Orthorhombic TiMo2NbC4 from first principles

TiMo2NbC4 was built from TiTa2NbC4 (Pmm2; itself made from TaC by substitution) by replacing Ta by Mo.

Structure relaxed by r2SCAN in a DFT program. Relaxed separately: the hybrid HSE06 and PBEsol.

Computing times, on virtual CPUs of a shared AMD EPYC server
Method | k-points | One run
r2SCAN | 11×8×6 | 66 s on 1 CPU
PBEsol | 11×8×6 | 47 s on 1 CPU
r2SCAN+SOC | 11×8×6 | 3 min on 1 CPU
HSE06 | 9×7×5 | 1.8 min on 2 CPUs
HISS | 9×7×5 | 1.8 min on 2 CPUs
One run is the wall time to compute the 8-atom cell from scratch, at fixed geometry with those k-points, plus any analysis of its bands, orbitals and charges, which differs between methods.

A machine-learned potential finds that this structure, once disturbed, distorts and gains at least 10 meV per atom. The formation energy's elemental references include diamond-cubic C. HSE06 tends to make a metal's bands too wide and its moments too large, so a GGA is often nearer to measurement. The density of states is a broadened average over interpolated bands, and can be 20% or more from the value at the Fermi level itself.

{"space_group": "Pmm2 (No. 25)", "abc_angstrom": [3.096, 4.371, 6.205], "angles": [90, 90, 90], "sites": [["C", "1b", 0, 0.5, 0.4977], ["C", "1c", 0.5, 0, 0.2526], ["C", "1b", 0, 0.5, 0.0035], ["C", "1c", 0.5, 0, 0.7453], ["Ti", "1a", 0, 0, 0.4977], ["Nb", "1d", 0.5, 0.5, 0.7467], ["Mo", "1a", 0, 0, 0.9997], ["Mo", "1d", 0.5, 0.5, 0.2567]]}

Formation energy (eV/atom): r2SCAN gives −0.431, HSE06 gives −0.388, PBEsol gives −0.401
Volume per atom (Å³): r2SCAN gives 10.49, HSE06 gives 10.27, PBEsol gives 10.28
Bulk modulus (GPa): PBEsol gives 328
Density of states at E_F (states/eV per atom): r2SCAN gives 0.41, HSE06 gives 0.33, PBEsol gives 0.42

It has no band gap in r2SCAN, and the states at the Fermi level are mainly Mo d and C p. It has none in HSE06 or HISS either.

At 0 K, PBEsol finds no imaginary vibration at the zone centre, though the machine-learned potential MACE-MPA-0 finds it unstable, with imaginary vibration at the zone centre (down to 34i cm⁻¹).